Relaxed structures: Ba2H3NO6

In Ba2H3NO6, one Ba atom in 4 was replaced by K, Sr or La. All runs used one cell of 24 atoms, in which the atoms and the lattice relaxed.

Ba2H3NO6 (P-62m), relaxed in r2SCAN (VASP):
{"group": "P-62m", "cell": {"a": 6.933, "c": 3.801}, "sites": [["Ba", "2c", "1/3", "2/3", 0], ["H", "3g", 0, 0.6925, 0.5], ["N", "1a", 0, 0, 0], ["O", "3f", 0, 0.1819, 0], ["O", "3g", 0, 0.5527, 0.5]]}

K substituting for Ba in Ba2H3NO6 (P-62m), 1 in 4, spin-polarized, relaxed in r2SCAN (VASP):
{"group": "P-6", "cell": {"a": 6.904, "c": 7.603}, "sites": [["Ba", "1b", 0, 0, 0.5], ["Ba", "1c", "1/3", "2/3", 0], ["Ba", "1d", "1/3", "2/3", 0.5], ["H", "6l", 0.3561, 0.0324, 0.245], ["K", "1a", 0, 0, 0], ["N", "1e", "2/3", "1/3", 0], ["N", "1f", "2/3", "1/3", 0.5], ["O", "3j", 0.4793, 0.3238, 0], ["O", "3k", 0.4827, 0.3305, 0.5], ["O", "6l", 0.1159, 0.3431, 0.2593]]}

Sr substituting for Ba in Ba2H3NO6 (P-62m), 1 in 4, relaxed in r2SCAN (VASP):
{"group": "P-6", "cell": {"a": 6.858, "c": 7.477}, "sites": [["Ba", "1b", 0, 0, 0.5], ["Ba", "1c", "1/3", "2/3", 0], ["Ba", "1d", "1/3", "2/3", 0.5], ["H", "6l", 0.3523, 0.0317, 0.2392], ["N", "1e", "2/3", "1/3", 0], ["N", "1f", "2/3", "1/3", 0.5], ["O", "3j", 0.4787, 0.3251, 0], ["O", "3k", 0.4846, 0.3366, 0.5], ["O", "6l", 0.1112, 0.3239, 0.2419], ["Sr", "1a", 0, 0, 0]]}

Sr substituting for Ba in Ba2H3NO6 (P-62m), 1 in 4, relaxed in PBEsol (VASP):
{"group": "P-6", "cell": {"a": 6.821, "c": 7.396}, "sites": [["Ba", "1b", 0, 0, 0.5], ["Ba", "1c", "1/3", "2/3", 0], ["Ba", "1d", "1/3", "2/3", 0.5], ["H", "6l", 0.3531, 0.0327, 0.2388], ["N", "1e", "2/3", "1/3", 0], ["N", "1f", "2/3", "1/3", 0.5], ["O", "3j", 0.4773, 0.3249, 0], ["O", "3k", 0.4832, 0.3364, 0.5], ["O", "6l", 0.1128, 0.3243, 0.2421], ["Sr", "1a", 0, 0, 0]]}

La substituting for Ba in Ba2H3NO6 (P-62m), 1 in 4, spin-polarized, relaxed in r2SCAN (VASP):
{"group": "P-6", "cell": {"a": 6.718, "c": 7.55}, "sites": [["Ba", "1b", 0, 0, 0.5], ["Ba", "1c", "1/3", "2/3", 0], ["Ba", "1d", "1/3", "2/3", 0.5], ["H", "6l", 0.3599, 0.0443, 0.2337], ["La", "1a", 0, 0, 0], ["N", "1e", "2/3", "1/3", 0], ["N", "1f", "2/3", "1/3", 0.5], ["O", "3j", 0.4698, 0.3244, 0], ["O", "3k", 0.4806, 0.3445, 0.5], ["O", "6l", 0.0981, 0.3116, 0.2312]]}

La substituting for Ba in Ba2H3NO6 (P-62m), 1 in 4, spin-polarized, relaxed in PBEsol (VASP):
{"group": "P-6", "cell": {"a": 6.676, "c": 7.467}, "sites": [["Ba", "1b", 0, 0, 0.5], ["Ba", "1c", "1/3", "2/3", 0], ["Ba", "1d", "1/3", "2/3", 0.5], ["H", "6l", 0.3609, 0.0462, 0.2327], ["La", "1a", 0, 0, 0], ["N", "1e", "2/3", "1/3", 0], ["N", "1f", "2/3", "1/3", 0.5], ["O", "3j", 0.4679, 0.3231, 0], ["O", "3k", 0.4794, 0.3442, 0.5], ["O", "6l", 0.0995, 0.3121, 0.2314]]}
